Crystal record: ScAu4As2 (P42/mnm)

This crystal was derived from ScCu4P2 (P42/mnm) by replacing P by As, then replacing Cu by Au.

Method
VASP relaxed the cell in r2SCAN, with PBE PAW potentials (Sc_sv, As, Au), a 500 eV cutoff, Gaussian smearing of 0.1 eV. That geometry also served for the hybrid HSE06 (VASP). A copy was also relaxed with PBEsol (VASP) and the machine-learned potential MACE-MPA-0.

Computing times, on virtual CPUs of a shared Intel Xeon server
Method | k-points | One run
r2SCAN (VASP) | 4×4×8 | not given
r2SCAN (GPAW) | 4×4×8 | 8.7 min on 8 CPUs
PBEsol (VASP) | 4×4×8 | not given
LAK (VASP) | 4×4×8 | not given
HSE06 (VASP) | 4×4×8 | not given
HSE12s (VASP) | 4×4×8 | not given
MACE-MPA-0 | n/a | under 1 s on 1 CPU
One run is the wall time to compute the 14-atom cell from scratch, at fixed geometry with those k-points, plus any analysis of its bands, orbitals and charges, which differs between methods. HSE06 (VASP) takes its exact exchange from every second k-point along each axis.

A machine-learned potential finds that this structure, once disturbed, distorts and gains at least 97 meV per atom. HSE06 tends to make a metal's bands too wide and its moments too large, so a GGA is often nearer to measurement. The density of states is a broadened average over interpolated bands, and can be 20% or more from the value at the Fermi level itself.

Structure
data_ScAu4As2
_symmetry_space_group_name_H-M 'P42/mnm'
_symmetry_Int_Tables_number 136
_cell_length_a 8.185
_cell_length_b 8.185
_cell_length_c 4.012
_cell_angle_alpha 90
_cell_angle_beta 90
_cell_angle_gamma 90
loop_
_atom_site_label
_atom_site_fract_x
_atom_site_fract_y
_atom_site_fract_z
As1 0.3304 0.3304 0
Sc1 0 0 0
Au1 0.15 0.6062 0

Properties
Formation energy (eV/atom): r2SCAN gives −0.158, PBEsol gives −0.158, MACE-MPA-0 gives −0.151
Volume per atom (Å³): r2SCAN gives 19.20, PBEsol gives 18.64, MACE-MPA-0 gives 20.13
Density of states within 0.4 eV of E_F (states/eV per atom): r2SCAN gives 0.35, HSE06 gives 0.26, PBEsol gives 0.39

It has no band gap in r2SCAN. It has none in HSE06 or HSE12s either.

Stability
At 0 K, MACE-MPA-0 finds it unstable, with imaginary vibration at the zone centre (down to 100i cm⁻¹).